Relaxed structures: MnIr3

Films of MnIr3 with (111) faces were cut to different thicknesses. Each has the bulk's composition, and bare surfaces. The in-plane lattice was held at the bulk's, and all atoms relaxed.

MnIr3 (Pm-3m), spin-polarized, relaxed in r2SCAN:
{"group": "Pm-3m", "cell": {"a": 3.814}, "sites": [["Ir", "3c", 0, 0.5, 0.5], ["Mn", "1a", 0, 0, 0]]}

The (111) surface of MnIr3 (Pm-3m), 4.4 Å film, spin-polarized, relaxed in r2SCAN:
8
Lattice="5.3935 0 0 -2.6967 4.6709 0 0 0 15.1802" pbc="T T F"
Mn 2.697 1.557 6.287
Ir 0 1.604 6.577
Ir -1.308 3.869 6.577
Ir 1.308 3.869 6.577
Ir 1.389 0.802 8.603
Ir 4.005 0.802 8.603
Ir 2.697 3.067 8.603
Mn 0 3.114 8.893

The (111) surface of MnIr3 (Pm-3m), 4.4 Å film, spin-polarized, relaxed in PBEsol:
8
Lattice="5.3363 0 0 -2.6681 4.6213 0 0 0 15.1802" pbc="T T F"
Mn 2.668 1.54 6.514
Ir 0 1.575 6.558
Ir -1.304 3.834 6.558
Ir 1.304 3.834 6.558
Ir 1.364 0.788 8.622
Ir 3.972 0.788 8.622
Ir 2.668 3.046 8.622
Mn 0 3.081 8.666

The (111) surface of MnIr3 (Pm-3m), 6.5 Å film, spin-polarized, relaxed in r2SCAN:
12
Lattice="5.3935 0 0 -2.6967 4.6709 0 0 0 17.3603" pbc="T T F"
Mn 2.697 1.557 6.392
Ir 0 1.57 6.538
Ir -1.337 3.886 6.538
Ir 1.337 3.886 6.538
Ir 1.348 0.778 8.68
Ir 4.045 0.778 8.68
Mn 0 3.114 8.68
Ir 2.697 3.114 8.68
Ir -1.337 2.342 10.823
Ir 1.337 2.342 10.823
Ir 0 4.658 10.823
Mn 0 0 10.969

The (111) surface of MnIr3 (Pm-3m), 6.5 Å film, spin-polarized, relaxed in PBEsol:
12
Lattice="5.3363 0 0 -2.6681 4.6213 0 0 0 17.3603" pbc="T T F"
Mn 2.668 1.54 6.541
Ir 0 1.565 6.557
Ir -1.313 3.839 6.557
Ir 1.313 3.839 6.557
Ir 1.334 0.77 8.68
Ir 4.002 0.77 8.68
Mn 0 3.081 8.68
Ir 2.668 3.081 8.68
Mn 0 0 10.819
Ir -1.313 2.323 10.803
Ir 1.313 2.323 10.803
Ir 0 4.597 10.803

The (111) surface of MnIr3 (Pm-3m), 8.7 Å film, spin-polarized, relaxed in r2SCAN:
16
Lattice="5.3935 0 0 -2.6967 4.6709 0 0 0 19.5405" pbc="T T F"
Mn 2.697 1.557 6.393
Ir 0 1.569 6.513
Ir -1.338 3.886 6.513
Ir 1.338 3.886 6.513
Ir 1.348 0.778 8.689
Ir 4.045 0.778 8.689
Mn 0 3.114 8.654
Ir 2.697 3.114 8.689
Mn 0 0 10.887
Ir 2.697 0 10.851
Ir -1.348 2.336 10.851
Ir 1.348 2.336 10.851
Ir 0 1.545 13.027
Ir -1.359 3.899 13.027
Ir 1.359 3.899 13.027
Mn 2.697 1.557 13.148

The (111) surface of MnIr3 (Pm-3m), 8.7 Å film, spin-polarized, relaxed in PBEsol:
16
Lattice="5.3363 0 0 -2.6681 4.6213 0 0 0 19.5405" pbc="T T F"
Mn 2.668 1.54 6.533
Ir 0 1.566 6.553
Ir -1.312 3.839 6.553
Ir 1.312 3.839 6.553
Ir 1.329 0.767 8.704
Ir 4.008 0.767 8.704
Mn 0 3.081 8.65
Ir 2.668 3.087 8.704
Ir -1.329 2.314 10.836
Ir 1.329 2.314 10.836
Ir 0 4.615 10.836
Mn 0 0 10.89
Ir 0 1.515 12.987
Mn 2.668 1.54 13.008
Ir -1.356 3.864 12.987
Ir 1.356 3.864 12.987
